Crystal record: Mn2Hg2STe3 (R3m)

This crystal was derived from Cd2Hg2STe3 (R3m; itself made from CdTe by substitution) by replacing Cd by Mn.

Structure relaxed by r2SCAN in the program VASP. Relaxed separately: PBEsol (VASP) and the machine-learned potential SevenNet-l3i5.

Computing times, on virtual CPUs of a shared Intel Xeon server
Method | k-points | One run
r2SCAN (VASP) | 9×9×9 | 12 min on 16 CPUs
PBEsol (VASP) | 9×9×9 | 4.1 min on 8 CPUs
HSE06 (VASP) | 5×5×5 | 74 min on 16 CPUs
SevenNet-l3i5 | n/a | under 1 s on 1 CPU
One run is the wall time to compute the 8-atom cell from scratch, at fixed geometry with those k-points, plus any analysis of its bands, orbitals and charges, which differs between methods.

The formation energy's elemental references include antiferromagnetic fcc Mn and the S8 molecule. The density of states is a broadened average over interpolated bands, and can be 20% or more from the value at the Fermi level itself. Bulk Mn2Hg2STe3 was computed with parallel spins. At its relaxed geometry under PBEsol, one antiparallel start ends about 105 meV per magnetic atom lower, so the moment, gap and stability given are not the ground state's.

data_Mn2Hg2STe3
_symmetry_space_group_name_H-M 'R3m'
_symmetry_Int_Tables_number 160
_cell_length_a 4.477
_cell_length_b 4.477
_cell_length_c 43.208
_cell_angle_alpha 90
_cell_angle_beta 90
_cell_angle_gamma 120
loop_
_atom_site_label
_atom_site_fract_x
_atom_site_fract_y
_atom_site_fract_z
S1 0 0 0.0611
Mn1 0 0 0.0061
Mn2 0 0 0.4974
Te1 0 0 0.81
Te2 0 0 0.5603
Te3 0 0 0.3179
Hg1 0 0 0.7442
Hg2 0 0 0.253

Property | r2SCAN | PBEsol | SevenNet-l3i5
Formation energy (eV/atom) | −0.396 | −0.044 | −0.174
Spin moment per atom (μB) | 1.24 | 1.22 | n/a
Volume per atom (Å³) | 31.26 | 29.88 | 31.47
Bulk modulus (GPa) | n/a | n/a | 39
Density of states at E_F (states/eV per atom) | 0.06 | 0.21 | n/a

It has no band gap in r2SCAN, and the states at the Fermi level are mainly Te p and Mn d.

At 0 K, SevenNet-l3i5 finds no imaginary vibration in a supercell of 32 atoms.